Relaxed structures: Al4As3Bi

One point defect at a time was put into Al4As3Bi: Al vacancy (site 3 of 4); As vacancy (site 1 of 3). The perfect cell has 32 atoms. Its lattice was held, and the atoms relaxed.

A neutral Al vacancy (site 3 of 4) in Al4As3Bi (P3m1), 32-atom cell, spin-polarized, relaxed in PBEsol (VASP):
{"group": "P3m1", "cell": {"a": 8.236, "c": 13.588}, "sites": [["Al", "1a", 0, 0, 0.9836], ["Al", "1c", "2/3", "1/3", 0.2268], ["Al", "1c", "2/3", "1/3", 0.7516], ["Al", "3d", 0.0038, 0.5019, 0.9943], ["Al", "3d", 0.1171, 0.2343, 0.2342], ["Al", "3d", 0.1666, 0.3332, 0.749], ["Al", "3d", 0.5006, 0.0013, 0.5069], ["As", "1a", 0, 0, 0.8025], ["As", "1c", "2/3", "1/3", 0.0464], ["As", "1c", "2/3", "1/3", 0.5676], ["As", "3d", 0.0015, 0.5008, 0.8093], ["As", "3d", 0.1629, 0.3258, 0.0524], ["As", "3d", 0.169, 0.338, 0.5651], ["Bi", "1a", 0, 0, 0.4521], ["Bi", "3d", 0.0254, 0.5127, 0.3037]]}

A neutral As vacancy (site 1 of 3) in Al4As3Bi (P3m1), 32-atom cell, spin-polarized, relaxed in PBEsol (VASP):
{"group": "P3m1", "cell": {"a": 8.236, "c": 13.588}, "sites": [["Al", "1a", 0, 0, 0.5227], ["Al", "1a", 0, 0, 0.9272], ["Al", "1c", "2/3", "1/3", 0.234], ["Al", "1c", "2/3", "1/3", 0.7567], ["Al", "3d", 0.0014, 0.5007, 0.9951], ["Al", "3d", 0.0045, 0.5023, 0.5249], ["Al", "3d", 0.1574, 0.3149, 0.7726], ["Al", "3d", 0.1631, 0.3262, 0.2192], ["As", "1c", "2/3", "1/3", 0.0539], ["As", "1c", "2/3", "1/3", 0.5726], ["As", "3d", 0.1582, 0.3165, 0.0374], ["As", "3d", 0.1645, 0.329, 0.5846], ["As", "3d", 0.5012, 0.0025, 0.8136], ["Bi", "1a", 0, 0, 0.3189], ["Bi", "3d", 0.0093, 0.5046, 0.3173]]}
